Relaxed structures: Ti2Au2C

In Ti2Au2C, every Ti atom was replaced by Zr or Ta. Each began in the structure of Ti2Au2C, and the atoms and the lattice relaxed within its symmetry.

Ti2Au2C (R-3m), relaxed in PBEsol (our DFT code):
{"group": "R-3m", "cell": {"a": 3.038, "c": 26.796}, "sites": [["Au", "6c", 0, 0, 0.1233], ["C", "3a", 0, 0, 0], ["Ti", "6c", 0, 0, 0.3757]]}

Ti2Au2C (R-3m), relaxed in LDA (VASP):
{"group": "R-3m", "cell": {"a": 3.015, "c": 26.586}, "sites": [["Au", "6c", 0, 0, 0.1233], ["C", "3a", 0, 0, 0], ["Ti", "6c", 0, 0, 0.3759]]}

Ti2Au2C (R-3m), relaxed in vdW-DF3-opt2 (Quantum ESPRESSO):
{"group": "R-3m", "cell": {"a": 3.066, "c": 26.858}, "sites": [["Au", "6c", 0, 0, 0.1228], ["C", "3a", 0, 0, 0], ["Ti", "6c", 0, 0, 0.3757]]}

Ti2Au2C (R-3m), relaxed in MS2 (VASP):
{"group": "R-3m", "cell": {"a": 3.054, "c": 26.789}, "sites": [["Au", "6c", 0, 0, 0.1236], ["C", "3a", 0, 0, 0], ["Ti", "6c", 0, 0, 0.3764]]}

Ti2Au2C (R-3m), relaxed in HSE06 (our DFT code):
{"group": "R-3m", "cell": {"a": 3.058, "c": 27.053}, "sites": [["Au", "6c", 0, 0, 0.1228], ["C", "3a", 0, 0, 0], ["Ti", "6c", 0, 0, 0.3747]]}

Ti2Au2C (R-3m), relaxed in vdW-DF-cx (SIESTA):
{"group": "R-3m", "cell": {"a": 3.057, "c": 26.946}, "sites": [["Au", "6c", 0, 0, 0.1225], ["C", "3a", 0, 0, 0], ["Ti", "6c", 0, 0, 0.3756]]}

Zr2Au2C (R-3m), relaxed in PBEsol (our DFT code):
{"group": "R-3m", "cell": {"a": 3.297, "c": 26.924}, "sites": [["Au", "6c", 0, 0, 0.1275], ["C", "3a", 0, 0, 0], ["Zr", "6c", 0, 0, 0.3802]]}

Zr2Au2C (R-3m), relaxed in vdW-DF3-opt2 (Quantum ESPRESSO):
{"group": "R-3m", "cell": {"a": 3.327, "c": 26.989}, "sites": [["Au", "6c", 0, 0, 0.127], ["C", "3a", 0, 0, 0], ["Zr", "6c", 0, 0, 0.3801]]}

Zr2Au2C (R-3m), relaxed in HSE06 (our DFT code):
{"group": "R-3m", "cell": {"a": 3.337, "c": 27.026}, "sites": [["Au", "6c", 0, 0, 0.1272], ["C", "3a", 0, 0, 0], ["Zr", "6c", 0, 0, 0.3794]]}

Zr2Au2C (R-3m), relaxed in vdW-DF-cx (SIESTA):
{"group": "R-3m", "cell": {"a": 3.292, "c": 27.283}, "sites": [["Au", "6c", 0, 0, 0.1264], ["C", "3a", 0, 0, 0], ["Zr", "6c", 0, 0, 0.38]]}

Ta2Au2C (R-3m), relaxed in PBEsol (our DFT code):
{"group": "R-3m", "cell": {"a": 3.098, "c": 27.156}, "sites": [["Au", "6c", 0, 0, 0.1252], ["C", "3a", 0, 0, 0], ["Ta", "6c", 0, 0, 0.3784]]}

Ta2Au2C (R-3m), relaxed in LDA (VASP):
{"group": "R-3m", "cell": {"a": 3.083, "c": 26.987}, "sites": [["Au", "6c", 0, 0, 0.1254], ["C", "3a", 0, 0, 0], ["Ta", "6c", 0, 0, 0.3786]]}

Ta2Au2C (R-3m), relaxed in vdW-DF3-opt2 (Quantum ESPRESSO):
{"group": "R-3m", "cell": {"a": 3.121, "c": 27.238}, "sites": [["Au", "6c", 0, 0, 0.125], ["C", "3a", 0, 0, 0], ["Ta", "6c", 0, 0, 0.3784]]}

Ta2Au2C (R-3m), relaxed in MS2 (VASP):
{"group": "R-3m", "cell": {"a": 3.095, "c": 27.167}, "sites": [["Au", "6c", 0, 0, 0.1254], ["C", "3a", 0, 0, 0], ["Ta", "6c", 0, 0, 0.3786]]}

Ta2Au2C (R-3m), relaxed in HSE06 (our DFT code):
{"group": "R-3m", "cell": {"a": 3.121, "c": 27.282}, "sites": [["Au", "6c", 0, 0, 0.1249], ["C", "3a", 0, 0, 0], ["Ta", "6c", 0, 0, 0.3779]]}

Ta2Au2C (R-3m), relaxed in vdW-DF-cx (SIESTA):
{"group": "R-3m", "cell": {"a": 3.103, "c": 27.45}, "sites": [["Au", "6c", 0, 0, 0.1247], ["C", "3a", 0, 0, 0], ["Ta", "6c", 0, 0, 0.3783]]}

Zr2Au2C (R-3m), held on the lattice of Ti2Au2C, relaxed in r2SCAN (our DFT code):
{"group": "R-3m", "cell": {"a": 3.076, "c": 26.894}, "sites": [["Au", "6c", 0, 0, 0.1277], ["C", "3a", 0, 0, 0], ["Zr", "6c", 0, 0, 0.3812]]}

Zr2Au2C (R-3m), held on the lattice of Ti2Au2C, relaxed in PBEsol (our DFT code):
{"group": "R-3m", "cell": {"a": 3.038, "c": 26.796}, "sites": [["Au", "6c", 0, 0, 0.1278], ["C", "3a", 0, 0, 0], ["Zr", "6c", 0, 0, 0.3813]]}

Zr2Au2C (R-3m), held on the lattice of Ti2Au2C, relaxed in vdW-DF3-opt2 (Quantum ESPRESSO):
{"group": "R-3m", "cell": {"a": 3.066, "c": 26.86}, "sites": [["Au", "6c", 0, 0, 0.1276], ["C", "3a", 0, 0, 0], ["Zr", "6c", 0, 0, 0.3813]]}

Zr2Au2C (R-3m), held on the lattice of Ti2Au2C, relaxed in HSE06 (our DFT code):
{"group": "R-3m", "cell": {"a": 3.057, "c": 27.056}, "sites": [["Au", "6c", 0, 0, 0.1275], ["C", "3a", 0, 0, 0], ["Zr", "6c", 0, 0, 0.3806]]}

Zr2Au2C (R-3m), held on the lattice of Ti2Au2C, relaxed in vdW-DF-cx (SIESTA):
{"group": "R-3m", "cell": {"a": 3.057, "c": 26.948}, "sites": [["Au", "6c", 0, 0, 0.1274], ["C", "3a", 0, 0, 0], ["Zr", "6c", 0, 0, 0.3812]]}
